Relaxed structures: HfTa2Ge6

One point defect at a time was put into HfTa2Ge6: Ge vacancy (next to 5 Ge, 3 Hf and 2 Ta); Ta vacancy. The perfect cell has 36 atoms. Its lattice was held, and the atoms relaxed.

HfTa2Ge6 (C222), relaxed in PBEsol (GPAW):
{"group": "C222", "cell": {"a": 4.982, "b": 8.596, "c": 6.826}, "sites": [["Ge", "4h", 0, 0.1612, 0.5], ["Ge", "8l", 0.2467, 0.0835, 0.1634], ["Hf", "2c", 0, 0.5, 0.5], ["Ta", "4k", 0.25, 0.25, 0.832]]}

A neutral Ge vacancy (next to 5 Ge, 3 Hf and 2 Ta) in HfTa2Ge6 (C222), 36-atom cell, relaxed in PBEsol (GPAW):
35
Lattice="-4.9818 0 -6.8265 4.9818 0 -6.8265 4.9818 -8.5964 0" pbc="T T T"
Ta 1.196 -2.147 -12.586
Ta 3.72 -6.454 -12.497
Ge 4.977 -7.228 -10.235
Ge 2.491 -5.649 -10.24
Ge 0.147 -1.501 -10.234
Ta 1.261 -6.454 -7.982
Ta 6.238 -6.449 -7.972
Ge 3.705 -4.998 -7.965
Ge 1.353 -3.507 -8.03
Ta -1.23 -2.143 -7.978
Ge 3.768 -7.891 -7.947
Ge -1.213 -4.971 -7.892
Ta 3.786 -2.147 -7.894
Ge 1.274 -0.744 -7.947
Ge 1.213 -4.971 -5.761
Ge 1.219 -7.87 -5.718
Ge 6.195 -7.891 -5.706
Ta 3.726 -6.449 -5.681
Ge 6.259 -4.998 -5.688
Ge 3.701 -3.6 -5.689
Ta 1.23 -2.143 -5.675
Ge -1.274 -0.744 -5.706
Ge 3.764 -0.719 -5.677
Ge -1.353 -3.507 -5.623
Hf 2.491 -8.556 -3.413
Ge 4.987 -7.228 -3.418
Ge 2.491 -5.654 -3.413
Hf 0.006 -4.314 -3.419
Hf 4.976 -4.314 -3.407
Ge 2.491 -2.888 -3.413
Ge -0.147 -1.501 -3.419
Hf 2.491 -0.002 -3.413
Ge 3.763 -7.87 -1.108
Ge 1.281 -3.6 -1.138
Ge 1.218 -0.719 -1.149

A neutral Ta vacancy in HfTa2Ge6 (C222), 36-atom cell, relaxed in PBEsol (GPAW):
{"group": "C2", "cell": {"a": 9.964, "b": 13.653, "c": 9.936, "beta": 120.09}, "sites": [["Ge", "4c", 0.0767, 0.2552, 0.42], ["Ge", "4c", 0.0773, 0.5766, 0.6553], ["Ge", "4c", 0.0799, 0.0814, 0.6666], ["Ge", "4c", 0.0799, 0.2493, 0.9123], ["Ge", "4c", 0.0814, 0.5816, 0.166], ["Ge", "4c", 0.0817, 0.7509, 0.9094], ["Ge", "4c", 0.0819, 0.7496, 0.4121], ["Ge", "4c", 0.0839, 0.0817, 0.1688], ["Ge", "4c", 0.1631, 0.9184, 0.832], ["Ge", "4c", 0.1652, 0.418, 0.8328], ["Ge", "4c", 0.1657, 0.4192, 0.336], ["Ge", "4c", 0.1687, 0.9175, 0.3366], ["Hf", "4c", 0.2473, 0.7483, 0.2455], ["Hf", "4c", 0.2495, 0.2507, 0.2541], ["Ta", "2a", 0, 0.4159, 0], ["Ta", "2a", 0, 0.9167, 0], ["Ta", "2b", 0, 0.9152, 0.5], ["Ta", "4c", 0.2473, 0.085, 0.5005], ["Ta", "4c", 0.2497, 0.5845, 0.9976]]}
